Computed properties of SbRuFe2O6 (R3)

SbRuFe2O6 was built from BiRuFe2O6 (R3; itself made from BiFeO3 by substitution) by replacing Bi by Sb.

How was it computed?
The geometry is from PBE (our DFT code, 420 eV cutoff) under symmetry constraints. Single-point runs followed with LDA (VASP). Values from the machine-learned potential SevenNet-l3i5 follow a separate relaxation.

Computing times, on virtual CPUs of a shared Intel Xeon (Granite Rapids) server
Method | k-points | One run
PBE (our DFT code) | 7×7×7 | 95 s on 4 CPUs
LDA (VASP) | 7×7×7 | not given
r2SCAN (our DFT code) | 7×7×7 | 6.4 min on 1 CPU
SevenNet-l3i5 | n/a | under 1 s on 1 CPU
One run is the wall time to compute the 10-atom cell from scratch, at fixed geometry with those k-points, plus any analysis of its bands, orbitals and charges, which differs between methods.

PBE often misses the gap of magnetic compounds like this one. Bulk SbRuFe2O6 was computed with one antiparallel order, which can lower its symmetry. At its relaxed geometry under PBE, the parallel order ends about 120 meV per magnetic atom higher, and no other order was tried.

Where are the atoms?
data_SbRuFe2O6
_symmetry_space_group_name_H-M 'R3'
_symmetry_Int_Tables_number 146
_cell_length_a 5.283
_cell_length_b 5.283
_cell_length_c 14.283
_cell_angle_alpha 90
_cell_angle_beta 90
_cell_angle_gamma 120
loop_
_atom_site_label
_atom_site_fract_x
_atom_site_fract_y
_atom_site_fract_z
O1 0.3614 0.2985 0.221
O2 0.0143 0.3548 0.0505
Fe1 0 0 0.7726
Fe2 0 0 0.284
Ru1 0 0 0.9814
Sb1 0 0 0.4936

What does the calculation predict?
Property | Method and value
Formation energy (eV/atom) | PBE gives −1.019
Spin moment per atom (μB) | PBE gives 0.10, LDA gives 0.09
Volume per atom (Å³) | PBE gives 11.51, SevenNet-l3i5 gives 11.45
Bulk modulus (GPa) | SevenNet-l3i5 gives 198

It has no band gap in PBE, and the states at the Fermi level are mainly Ru d and Fe d. The hybrid HSE06 in our DFT code has no result, as its electronic state failed the program's own checks.

What is known of its stability?
At 0 K, SevenNet-l3i5 finds no imaginary vibration in a supercell of 80 atoms.